Relaxed structures: MgPtIn

In MgPtIn, a fraction x of the In atoms was replaced by Zn. Every composition used one cell of 12 atoms with 4 of these sites, and the atoms and the lattice relaxed.

MgPtIn (F-43m), relaxed in PBEsol (our DFT code):
{"group": "F-43m", "cell": {"a": 6.297}, "sites": [["In", "4b", 0, 0, 0.5], ["Mg", "4a", 0, 0, 0], ["Pt", "4c", 0.25, 0.25, 0.25]]}

MgPtIn (F-43m), relaxed in MS-PBEl (VASP):
{"group": "F-43m", "cell": {"a": 6.328}, "sites": [["In", "4b", 0, 0, 0.5], ["Mg", "4a", 0, 0, 0], ["Pt", "4c", 0.25, 0.25, 0.25]]}

MgPtIn (F-43m), relaxed in r2SCAN+D3(BJ)-ATM (our DFT code):
{"group": "F-43m", "cell": {"a": 6.297}, "sites": [["In", "4b", 0, 0, 0.5], ["Mg", "4a", 0, 0, 0], ["Pt", "4c", 0.25, 0.25, 0.25]]}

MgPtIn (F-43m), relaxed in HISS (our DFT code):
{"group": "F-43m", "cell": {"a": 6.322}, "sites": [["In", "4b", 0, 0, 0.5], ["Mg", "4a", 0, 0, 0], ["Pt", "4c", 0.25, 0.25, 0.25]]}

MgPtIn (F-43m), relaxed in HSE06 (our DFT code):
{"group": "F-43m", "cell": {"a": 6.333}, "sites": [["In", "4b", 0, 0, 0.5], ["Mg", "4a", 0, 0, 0], ["Pt", "4c", 0.25, 0.25, 0.25]]}

Mg4Pt4ZnIn3 (P-43m), relaxed in PBEsol (our DFT code):
{"group": "P-43m", "cell": {"a": 6.237}, "sites": [["In", "3d", 0, 0, 0.5], ["Mg", "1a", 0, 0, 0], ["Mg", "3c", 0, 0.5, 0.5], ["Pt", "4e", 0.2554, 0.2554, 0.2554], ["Zn", "1b", 0.5, 0.5, 0.5]]}

Mg4Pt4ZnIn3 (P-43m), relaxed in r2SCAN+D3(BJ)-ATM (our DFT code):
{"group": "P-43m", "cell": {"a": 6.236}, "sites": [["In", "3d", 0, 0, 0.5], ["Mg", "1a", 0, 0, 0], ["Mg", "3c", 0, 0.5, 0.5], ["Pt", "4e", 0.2555, 0.2555, 0.2555], ["Zn", "1b", 0.5, 0.5, 0.5]]}

Mg4Pt4ZnIn3 (P-43m), relaxed in HISS (our DFT code):
{"group": "P-43m", "cell": {"a": 6.268}, "sites": [["In", "3d", 0, 0, 0.5], ["Mg", "1a", 0, 0, 0], ["Mg", "3c", 0, 0.5, 0.5], ["Pt", "4e", 0.2539, 0.2539, 0.2539], ["Zn", "1b", 0.5, 0.5, 0.5]]}

Mg4Pt4ZnIn3 (P-43m), relaxed in HSE06 (our DFT code):
{"group": "P-43m", "cell": {"a": 6.278}, "sites": [["In", "3d", 0, 0, 0.5], ["Mg", "1a", 0, 0, 0], ["Mg", "3c", 0, 0.5, 0.5], ["Pt", "4e", 0.2542, 0.2542, 0.2542], ["Zn", "1b", 0.5, 0.5, 0.5]]}

Mg2Pt2ZnIn (P-4m2), relaxed in PBEsol (our DFT code):
{"group": "P-4m2", "cell": {"a": 4.372, "c": 6.149}, "sites": [["In", "1b", 0.5, 0.5, 0], ["Mg", "1a", 0, 0, 0], ["Mg", "1c", 0.5, 0.5, 0.5], ["Pt", "2g", 0, 0.5, 0.739], ["Zn", "1d", 0, 0, 0.5]]}

Mg2Pt2ZnIn (P-4m2), relaxed in MS-PBEl (VASP):
{"group": "P-4m2", "cell": {"a": 4.392, "c": 6.192}, "sites": [["In", "1b", 0.5, 0.5, 0], ["Mg", "1a", 0, 0, 0], ["Mg", "1c", 0.5, 0.5, 0.5], ["Pt", "2g", 0, 0.5, 0.7398], ["Zn", "1d", 0, 0, 0.5]]}

Mg2Pt2ZnIn (P-4m2), relaxed in r2SCAN+D3(BJ)-ATM (our DFT code):
{"group": "P-4m2", "cell": {"a": 4.371, "c": 6.145}, "sites": [["In", "1b", 0.5, 0.5, 0], ["Mg", "1a", 0, 0, 0], ["Mg", "1c", 0.5, 0.5, 0.5], ["Pt", "2g", 0, 0.5, 0.7388], ["Zn", "1d", 0, 0, 0.5]]}

Mg2Pt2ZnIn (P-4m2), relaxed in HISS (our DFT code):
{"group": "P-4m2", "cell": {"a": 4.407, "c": 6.162}, "sites": [["In", "1b", 0.5, 0.5, 0], ["Mg", "1a", 0, 0, 0], ["Mg", "1c", 0.5, 0.5, 0.5], ["Pt", "2g", 0, 0.5, 0.7411], ["Zn", "1d", 0, 0, 0.5]]}

Mg2Pt2ZnIn (P-4m2), relaxed in HSE06 (our DFT code):
{"group": "P-4m2", "cell": {"a": 4.414, "c": 6.17}, "sites": [["In", "1b", 0.5, 0.5, 0], ["Mg", "1a", 0, 0, 0], ["Mg", "1c", 0.5, 0.5, 0.5], ["Pt", "2g", 0, 0.5, 0.7408], ["Zn", "1d", 0, 0, 0.5]]}

Mg4Pt4Zn3In (P-43m), relaxed in PBEsol (our DFT code):
{"group": "P-43m", "cell": {"a": 6.104}, "sites": [["In", "1a", 0, 0, 0], ["Mg", "1b", 0.5, 0.5, 0.5], ["Mg", "3d", 0, 0, 0.5], ["Pt", "4e", 0.2553, 0.2553, 0.7447], ["Zn", "3c", 0, 0.5, 0.5]]}

Mg4Pt4Zn3In (P-43m), relaxed in r2SCAN+D3(BJ)-ATM (our DFT code):
{"group": "P-43m", "cell": {"a": 6.101}, "sites": [["In", "1a", 0, 0, 0], ["Mg", "1b", 0.5, 0.5, 0.5], ["Mg", "3d", 0, 0, 0.5], ["Pt", "4e", 0.2554, 0.2554, 0.7446], ["Zn", "3c", 0, 0.5, 0.5]]}

Mg4Pt4Zn3In (P-43m), relaxed in HISS (our DFT code):
{"group": "P-43m", "cell": {"a": 6.148}, "sites": [["In", "1a", 0, 0, 0], ["Mg", "1b", 0.5, 0.5, 0.5], ["Mg", "3d", 0, 0, 0.5], ["Pt", "4e", 0.2545, 0.2545, 0.7455], ["Zn", "3c", 0, 0.5, 0.5]]}

Mg4Pt4Zn3In (P-43m), relaxed in HSE06 (our DFT code):
{"group": "P-43m", "cell": {"a": 6.157}, "sites": [["In", "1a", 0, 0, 0], ["Mg", "1b", 0.5, 0.5, 0.5], ["Mg", "3d", 0, 0, 0.5], ["Pt", "4e", 0.2545, 0.2545, 0.7455], ["Zn", "3c", 0, 0.5, 0.5]]}

MgPtZn (F-43m), relaxed in r2SCAN (our DFT code):
{"group": "F-43m", "cell": {"a": 6.046}, "sites": [["Mg", "4a", 0, 0, 0], ["Pt", "4c", 0.25, 0.25, 0.25], ["Zn", "4b", 0, 0, 0.5]]}

MgPtZn (F-43m), relaxed in PBEsol (our DFT code):
{"group": "F-43m", "cell": {"a": 6.03}, "sites": [["Mg", "4a", 0, 0, 0], ["Pt", "4c", 0.25, 0.25, 0.25], ["Zn", "4b", 0, 0, 0.5]]}

MgPtZn (F-43m), relaxed in MS-PBEl (VASP):
{"group": "F-43m", "cell": {"a": 6.074}, "sites": [["Mg", "4a", 0, 0, 0], ["Pt", "4c", 0.25, 0.25, 0.25], ["Zn", "4b", 0, 0, 0.5]]}

MgPtZn (F-43m), relaxed in r2SCAN+D3(BJ)-ATM (our DFT code):
{"group": "F-43m", "cell": {"a": 6.025}, "sites": [["Mg", "4a", 0, 0, 0], ["Pt", "4c", 0.25, 0.25, 0.25], ["Zn", "4b", 0, 0, 0.5]]}

MgPtZn (F-43m), relaxed in HISS (our DFT code):
{"group": "F-43m", "cell": {"a": 6.078}, "sites": [["Mg", "4a", 0, 0, 0], ["Pt", "4c", 0.25, 0.25, 0.25], ["Zn", "4b", 0, 0, 0.5]]}

MgPtZn (F-43m), relaxed in HSE06 (our DFT code):
{"group": "F-43m", "cell": {"a": 6.085}, "sites": [["Mg", "4a", 0, 0, 0], ["Pt", "4c", 0.25, 0.25, 0.25], ["Zn", "4b", 0, 0, 0.5]]}
